Relaxed structures: TaRh3

A uniaxial stress strained TaRh3 along [001]. Positive strain is tensile. The atoms and the rest of the lattice relaxed, so that the only stress is the imposed one.

TaRh3 (Pm-3m), relaxed in r2SCAN+rVV10 (VASP):
{"group": "Pm-3m", "cell": {"a": 3.862}, "sites": [["Rh", "3c", 0, 0.5, 0.5], ["Ta", "1a", 0, 0, 0]]}

TaRh3 (Pm-3m), relaxed in HISS+SOC (our DFT code):
{"group": "Pm-3m", "cell": {"a": 3.836}, "sites": [["Rh", "3c", 0, 0.5, 0.5], ["Ta", "1a", 0, 0, 0]]}

TaRh3 (Pm-3m), -2.4% uniaxial strain along [001], relaxed in r2SCAN (our DFT code):
{"group": "P4/mmm", "cell": {"a": 3.894, "c": 3.771}, "sites": [["Rh", "1c", 0.5, 0.5, 0], ["Rh", "2e", 0, 0.5, 0.5], ["Ta", "1a", 0, 0, 0]]}

TaRh3 (Pm-3m), -2.4% uniaxial strain along [001], relaxed in PBEsol (our DFT code):
{"group": "P4/mmm", "cell": {"a": 3.876, "c": 3.754}, "sites": [["Rh", "1c", 0.5, 0.5, 0], ["Rh", "2e", 0, 0.5, 0.5], ["Ta", "1a", 0, 0, 0]]}

TaRh3 (Pm-3m), -2.4% uniaxial strain along [001], relaxed in LDA (VASP):
{"group": "P4/mmm", "cell": {"a": 3.855, "c": 3.733}, "sites": [["Rh", "1c", 0.5, 0.5, 0], ["Rh", "2e", 0, 0.5, 0.5], ["Ta", "1a", 0, 0, 0]]}

TaRh3 (Pm-3m), -2.4% uniaxial strain along [001], relaxed in TM (VASP):
{"group": "P4/mmm", "cell": {"a": 3.895, "c": 3.771}, "sites": [["Rh", "1c", 0.5, 0.5, 0], ["Rh", "2e", 0, 0.5, 0.5], ["Ta", "1a", 0, 0, 0]]}

TaRh3 (Pm-3m), -2.4% uniaxial strain along [001], relaxed in r2SCAN+rVV10 (VASP):
{"group": "P4/mmm", "cell": {"a": 3.892, "c": 3.769}, "sites": [["Rh", "1c", 0.5, 0.5, 0], ["Rh", "2e", 0, 0.5, 0.5], ["Ta", "1a", 0, 0, 0]]}

TaRh3 (Pm-3m), -2.4% uniaxial strain along [001], relaxed in HSE06 (our DFT code):
{"group": "P4/mmm", "cell": {"a": 3.878, "c": 3.756}, "sites": [["Rh", "1c", 0.5, 0.5, 0], ["Rh", "2e", 0, 0.5, 0.5], ["Ta", "1a", 0, 0, 0]]}

TaRh3 (Pm-3m), -2.4% uniaxial strain along [001], relaxed in HISS+SOC (our DFT code):
{"group": "P4/mmm", "cell": {"a": 3.867, "c": 3.744}, "sites": [["Rh", "1c", 0.5, 0.5, 0], ["Rh", "2e", 0, 0.5, 0.5], ["Ta", "1a", 0, 0, 0]]}

TaRh3 (Pm-3m), -1.2% uniaxial strain along [001], relaxed in r2SCAN (our DFT code):
{"group": "P4/mmm", "cell": {"a": 3.878, "c": 3.817}, "sites": [["Rh", "1c", 0.5, 0.5, 0], ["Rh", "2e", 0, 0.5, 0.5], ["Ta", "1a", 0, 0, 0]]}

TaRh3 (Pm-3m), -1.2% uniaxial strain along [001], relaxed in PBEsol (our DFT code):
{"group": "P4/mmm", "cell": {"a": 3.861, "c": 3.8}, "sites": [["Rh", "1c", 0.5, 0.5, 0], ["Rh", "2e", 0, 0.5, 0.5], ["Ta", "1a", 0, 0, 0]]}

TaRh3 (Pm-3m), -1.2% uniaxial strain along [001], relaxed in LDA (VASP):
{"group": "P4/mmm", "cell": {"a": 3.839, "c": 3.779}, "sites": [["Rh", "1c", 0.5, 0.5, 0], ["Rh", "2e", 0, 0.5, 0.5], ["Ta", "1a", 0, 0, 0]]}

TaRh3 (Pm-3m), -1.2% uniaxial strain along [001], relaxed in TM (VASP):
{"group": "P4/mmm", "cell": {"a": 3.879, "c": 3.818}, "sites": [["Rh", "1c", 0.5, 0.5, 0], ["Rh", "2e", 0, 0.5, 0.5], ["Ta", "1a", 0, 0, 0]]}

TaRh3 (Pm-3m), -1.2% uniaxial strain along [001], relaxed in r2SCAN+rVV10 (VASP):
{"group": "P4/mmm", "cell": {"a": 3.876, "c": 3.815}, "sites": [["Rh", "1c", 0.5, 0.5, 0], ["Rh", "2e", 0, 0.5, 0.5], ["Ta", "1a", 0, 0, 0]]}

TaRh3 (Pm-3m), -1.2% uniaxial strain along [001], relaxed in HSE06 (our DFT code):
{"group": "P4/mmm", "cell": {"a": 3.862, "c": 3.802}, "sites": [["Rh", "1c", 0.5, 0.5, 0], ["Rh", "2e", 0, 0.5, 0.5], ["Ta", "1a", 0, 0, 0]]}

TaRh3 (Pm-3m), -1.2% uniaxial strain along [001], relaxed in HISS+SOC (our DFT code):
{"group": "P4/mmm", "cell": {"a": 3.852, "c": 3.79}, "sites": [["Rh", "1c", 0.5, 0.5, 0], ["Rh", "2e", 0, 0.5, 0.5], ["Ta", "1a", 0, 0, 0]]}

TaRh3 (Pm-3m), +1.2% uniaxial strain along [001], relaxed in r2SCAN (our DFT code):
{"group": "P4/mmm", "cell": {"a": 3.85, "c": 3.91}, "sites": [["Rh", "1c", 0.5, 0.5, 0], ["Rh", "2e", 0, 0.5, 0.5], ["Ta", "1a", 0, 0, 0]]}

TaRh3 (Pm-3m), +1.2% uniaxial strain along [001], relaxed in PBEsol (our DFT code):
{"group": "P4/mmm", "cell": {"a": 3.832, "c": 3.892}, "sites": [["Rh", "1c", 0.5, 0.5, 0], ["Rh", "2e", 0, 0.5, 0.5], ["Ta", "1a", 0, 0, 0]]}

TaRh3 (Pm-3m), +1.2% uniaxial strain along [001], relaxed in LDA (VASP):
{"group": "P4/mmm", "cell": {"a": 3.811, "c": 3.87}, "sites": [["Rh", "1c", 0.5, 0.5, 0], ["Rh", "2e", 0, 0.5, 0.5], ["Ta", "1a", 0, 0, 0]]}

TaRh3 (Pm-3m), +1.2% uniaxial strain along [001], relaxed in TM (VASP):
{"group": "P4/mmm", "cell": {"a": 3.85, "c": 3.911}, "sites": [["Rh", "1c", 0.5, 0.5, 0], ["Rh", "2e", 0, 0.5, 0.5], ["Ta", "1a", 0, 0, 0]]}

TaRh3 (Pm-3m), +1.2% uniaxial strain along [001], relaxed in r2SCAN+rVV10 (VASP):
{"group": "P4/mmm", "cell": {"a": 3.848, "c": 3.908}, "sites": [["Rh", "1c", 0.5, 0.5, 0], ["Rh", "2e", 0, 0.5, 0.5], ["Ta", "1a", 0, 0, 0]]}

TaRh3 (Pm-3m), +1.2% uniaxial strain along [001], relaxed in HSE06 (our DFT code):
{"group": "P4/mmm", "cell": {"a": 3.834, "c": 3.894}, "sites": [["Rh", "1c", 0.5, 0.5, 0], ["Rh", "2e", 0, 0.5, 0.5], ["Ta", "1a", 0, 0, 0]]}

TaRh3 (Pm-3m), +1.2% uniaxial strain along [001], relaxed in HISS+SOC (our DFT code):
{"group": "P4/mmm", "cell": {"a": 3.823, "c": 3.883}, "sites": [["Rh", "1c", 0.5, 0.5, 0], ["Rh", "2e", 0, 0.5, 0.5], ["Ta", "1a", 0, 0, 0]]}

TaRh3 (Pm-3m), +2.4% uniaxial strain along [001], relaxed in r2SCAN (our DFT code):
{"group": "P4/mmm", "cell": {"a": 3.837, "c": 3.957}, "sites": [["Rh", "1c", 0.5, 0.5, 0], ["Rh", "2e", 0, 0.5, 0.5], ["Ta", "1a", 0, 0, 0]]}

TaRh3 (Pm-3m), +2.4% uniaxial strain along [001], relaxed in PBEsol (our DFT code):
{"group": "P4/mmm", "cell": {"a": 3.819, "c": 3.938}, "sites": [["Rh", "1c", 0.5, 0.5, 0], ["Rh", "2e", 0, 0.5, 0.5], ["Ta", "1a", 0, 0, 0]]}

TaRh3 (Pm-3m), +2.4% uniaxial strain along [001], relaxed in LDA (VASP):
{"group": "P4/mmm", "cell": {"a": 3.798, "c": 3.916}, "sites": [["Rh", "1c", 0.5, 0.5, 0], ["Rh", "2e", 0, 0.5, 0.5], ["Ta", "1a", 0, 0, 0]]}

TaRh3 (Pm-3m), +2.4% uniaxial strain along [001], relaxed in TM (VASP):
{"group": "P4/mmm", "cell": {"a": 3.837, "c": 3.957}, "sites": [["Rh", "1c", 0.5, 0.5, 0], ["Rh", "2e", 0, 0.5, 0.5], ["Ta", "1a", 0, 0, 0]]}

TaRh3 (Pm-3m), +2.4% uniaxial strain along [001], relaxed in r2SCAN+rVV10 (VASP):
{"group": "P4/mmm", "cell": {"a": 3.835, "c": 3.954}, "sites": [["Rh", "1c", 0.5, 0.5, 0], ["Rh", "2e", 0, 0.5, 0.5], ["Ta", "1a", 0, 0, 0]]}

TaRh3 (Pm-3m), +2.4% uniaxial strain along [001], relaxed in HSE06 (our DFT code):
{"group": "P4/mmm", "cell": {"a": 3.822, "c": 3.94}, "sites": [["Rh", "1c", 0.5, 0.5, 0], ["Rh", "2e", 0, 0.5, 0.5], ["Ta", "1a", 0, 0, 0]]}

TaRh3 (Pm-3m), +2.4% uniaxial strain along [001], relaxed in HISS+SOC (our DFT code):
{"group": "P4/mmm", "cell": {"a": 3.81, "c": 3.929}, "sites": [["Rh", "1c", 0.5, 0.5, 0], ["Rh", "2e", 0, 0.5, 0.5], ["Ta", "1a", 0, 0, 0]]}

TaRh3 (Pm-3m), +2.4% uniaxial strain along [001], other dimensions held, relaxed in r2SCAN (our DFT code):
{"group": "P4/mmm", "cell": {"a": 3.864, "c": 3.957}, "sites": [["Rh", "1c", 0.5, 0.5, 0], ["Rh", "2e", 0, 0.5, 0.5], ["Ta", "1a", 0, 0, 0]]}

TaRh3 (Pm-3m), +2.4% uniaxial strain along [001], other dimensions held, relaxed in PBEsol (our DFT code):
{"group": "P4/mmm", "cell": {"a": 3.846, "c": 3.938}, "sites": [["Rh", "1c", 0.5, 0.5, 0], ["Rh", "2e", 0, 0.5, 0.5], ["Ta", "1a", 0, 0, 0]]}

TaRh3 (Pm-3m), +2.4% uniaxial strain along [001], other dimensions held, relaxed in LDA (VASP):
{"group": "P4/mmm", "cell": {"a": 3.825, "c": 3.916}, "sites": [["Rh", "1c", 0.5, 0.5, 0], ["Rh", "2e", 0, 0.5, 0.5], ["Ta", "1a", 0, 0, 0]]}

TaRh3 (Pm-3m), +2.4% uniaxial strain along [001], other dimensions held, relaxed in TM (VASP):
{"group": "P4/mmm", "cell": {"a": 3.864, "c": 3.957}, "sites": [["Rh", "1c", 0.5, 0.5, 0], ["Rh", "2e", 0, 0.5, 0.5], ["Ta", "1a", 0, 0, 0]]}

TaRh3 (Pm-3m), +2.4% uniaxial strain along [001], other dimensions held, relaxed in r2SCAN+rVV10 (VASP):
{"group": "P4/mmm", "cell": {"a": 3.862, "c": 3.954}, "sites": [["Rh", "1c", 0.5, 0.5, 0], ["Rh", "2e", 0, 0.5, 0.5], ["Ta", "1a", 0, 0, 0]]}

TaRh3 (Pm-3m), +2.4% uniaxial strain along [001], other dimensions held, relaxed in HSE06 (our DFT code):
{"group": "P4/mmm", "cell": {"a": 3.848, "c": 3.94}, "sites": [["Rh", "1c", 0.5, 0.5, 0], ["Rh", "2e", 0, 0.5, 0.5], ["Ta", "1a", 0, 0, 0]]}

TaRh3 (Pm-3m), +2.4% uniaxial strain along [001], other dimensions held, relaxed in HISS+SOC (our DFT code):
{"group": "P4/mmm", "cell": {"a": 3.837, "c": 3.929}, "sites": [["Rh", "1c", 0.5, 0.5, 0], ["Rh", "2e", 0, 0.5, 0.5], ["Ta", "1a", 0, 0, 0]]}
